Relaxed structures: Fe2CoPd2Ni3

Biaxial strain was applied to Fe2CoPd2Ni3 in the (010) plane. Positive strain is tensile. Indices refer to the conventional cell of the ordered crystal (C2/m). On the tetragonal axes of the simpler crystal in which Ni and Pd aren't told apart, (010) is of the type {100}. The atoms and the rest of the lattice relaxed, so that the only stress is the imposed one.

Fe2CoPd2Ni3 (C2/m), -0.8% biaxial strain in the (010) plane, spin-polarized, relaxed in PBEsol (Quantum ESPRESSO) (doubtful):
{"group": "C2/m", "cell": {"a": 8.789, "b": 5.166, "c": 5.031, "beta": 124.83}, "sites": [["Co", "2b", 0, 0.5, 0], ["Fe", "2a", 0, 0, 0], ["Fe", "2d", 0, 0.5, 0.5], ["Ni", "2c", 0, 0, 0.5], ["Ni", "4e", 0.25, 0.25, 0], ["Pd", "4f", 0.25, 0.25, 0.5]]}

Fe2CoPd2Ni3 (C2/m), +0.8% biaxial strain in the (010) plane, spin-polarized, relaxed in PBEsol (Quantum ESPRESSO) (doubtful):
{"group": "C2/m", "cell": {"a": 8.931, "b": 5.114, "c": 5.112, "beta": 124.83}, "sites": [["Co", "2b", 0, 0.5, 0], ["Fe", "2a", 0, 0, 0], ["Fe", "2d", 0, 0.5, 0.5], ["Ni", "2c", 0, 0, 0.5], ["Ni", "4e", 0.25, 0.25, 0], ["Pd", "4f", 0.25, 0.25, 0.5]]}

Fe2CoPd2Ni3 (C2/m), +1.6% biaxial strain in the (010) plane, spin-polarized, relaxed in PBEsol (Quantum ESPRESSO) (doubtful):
{"group": "C2/m", "cell": {"a": 9.002, "b": 5.092, "c": 5.153, "beta": 124.83}, "sites": [["Co", "2b", 0, 0.5, 0], ["Fe", "2a", 0, 0, 0], ["Fe", "2d", 0, 0.5, 0.5], ["Ni", "2c", 0, 0, 0.5], ["Ni", "4e", 0.25, 0.25, 0], ["Pd", "4f", 0.25, 0.25, 0.5]]}

Fe2CoPd2Ni3 (C2/m), +1.6% biaxial strain in the (010) plane, other dimensions held, spin-polarized, relaxed in PBEsol (Quantum ESPRESSO) (doubtful):
{"group": "C2/m", "cell": {"a": 9.002, "b": 5.139, "c": 5.153, "beta": 124.83}, "sites": [["Co", "2b", 0, 0.5, 0], ["Fe", "2a", 0, 0, 0], ["Fe", "2d", 0, 0.5, 0.5], ["Ni", "2c", 0, 0, 0.5], ["Ni", "4e", 0.25, 0.25, 0], ["Pd", "4f", 0.25, 0.25, 0.5]]}
